AuGaS2 (P-6m2)

This crystal was built from AuGaSe2 (P-6m2; itself made from CuS by substitution) by replacing Se by S.

Method
We optimised the atoms and lattice with plane-wave PBE+D3(BJ) in GPAW, keeping the symmetry.

Computing times, on virtual CPUs of a shared server
Method | k-points | One run
PBE+D3(BJ) (GPAW) | 9×9×2 | 1.9 min on 4 CPUs
One run is the wall time to compute the 12-atom cell from scratch, at fixed geometry with those k-points, plus any analysis of its bands, orbitals and charges, which differs between methods.

A machine-learned potential finds that this structure, once disturbed, distorts and gains at least 243 meV per atom. The density of states is a broadened average over interpolated bands, and can be 20% or more from the value at the Fermi level itself. The formation energy's elemental references include the S8 molecule.

Structure
The crystal is hexagonal (P-6m2). Its primitive cell in POSCAR format:
AuGaS2
1.0
4.0609 0 0
-2.0304 3.5168 0
0 0 19.2564
Ga S Au
3 6 3
Direct
0.3333 0.6667 0.6303
0.3333 0.6667 0.3697
0.3333 0.6667 0
0.6667 0.3333 0.1518
0.6667 0.3333 0.6632
0.6667 0.3333 0.3368
0.6667 0.3333 0.8482
0.3333 0.6667 0.5
0 0 0
0 0 0.1729
0 0 0.8271
0 0 0.5

Properties
Property | PBE+D3(BJ)
Formation energy (eV/atom) | −0.069
Volume per atom (Å³) | 22.92
Density of states within 0.4 eV of E_F (states/eV per atom) | 0.43

It has no band gap in PBE+D3(BJ), and the states at the Fermi level are mainly S p and Ga s. Local-orbital LDA in the program SIESTA disagrees on the volume per atom, giving 20.98 Å³.